Orthorhombic Ru2CuNi from first principles

Ru2CuNi was built from Ru2PtNi (Pmm2) by replacing Pt by Cu.

The geometry is from r2SCAN (our DFT code, 500 eV cutoff) under symmetry constraints. Values from PBEsol (our DFT code) follow a separate relaxation.

Computing times, on virtual CPUs of a shared Intel Xeon server
Method | k-points | One run
r2SCAN (our DFT code) | 15×11×8 | 2.3 min on 1 CPU
PBEsol (our DFT code) | 15×11×8 | 2 min on 1 CPU
MS1 (VASP) | 15×11×8 | not given
rSCAN (VASP) | 15×11×8 | not given
HSE06 (our DFT code) | 12×9×7 | 2 min on 4 CPUs
HSE12s+SOC (our DFT code) | 12×9×7 | 7 min on 16 CPUs
One run is the wall time to compute the 4-atom cell from scratch, at fixed geometry with those k-points, plus any analysis of its bands, orbitals and charges, which differs between methods.

The properties listed below are for a state with no moment on Ni. The plasma energy is the unscreened one, from the bands' slopes on the Fermi surface, which was sampled on a fine grid of its own, and not on the k-mesh. It is not the plasmon's energy, which is shifted by transitions between bands. Among metals that have been measured, Drude fits to optical data mostly come within 10% of such values for simple and noble metals. They are up to about 40% lower for transition metals and their compounds, and lower still for strongly correlated ones. The mean over directions is a root mean square. The resistivity is only the part that phonons cause in a perfect, ordered crystal, by the Boltzmann equation with harmonic phonons and no thermal expansion. In tests, half of 74 compounds measured 1.1 to 2 times r2SCAN's value, or 1.2 to 2.1 times PBEsol's, in part from their defects. A quarter measured more, carbides often several times as much, and a few about a third less than was computed. The mean over directions is the inverse of the mean conductivity, and is near a polycrystal's value.

Method | Formation energy (eV/atom) | Volume per atom (Å³) | Resistivity from phonons at 300 K (mean over directions), in μΩ cm | Drude plasma energy (mean over directions), in eV
r2SCAN | 0.152 | 12.40 | 13.0 | 5.68
PBEsol | 0.139 | 12.25 | 11.9 | 5.64

It has no band gap in r2SCAN, and the states at the Fermi level are mainly Ru d and Ni d. It has none in HSE06 or HSE12s+SOC either.

At 0 K, r2SCAN finds no imaginary vibration in a supercell of 160 atoms. In r2SCAN it is unstable against its elements.

data_Ru2CuNi
_symmetry_space_group_name_H-M 'Pmm2'
_symmetry_Int_Tables_number 25
_cell_length_a 2.658
_cell_length_b 3.636
_cell_length_c 5.131
_cell_angle_alpha 90
_cell_angle_beta 90
_cell_angle_gamma 90
loop_
_atom_site_label
_atom_site_fract_x
_atom_site_fract_y
_atom_site_fract_z
Ni1 0 0 0.9815
Ru1 0 0 0.4867
Ru2 0.5 0.5 0.2517
Cu1 0.5 0.5 0.7593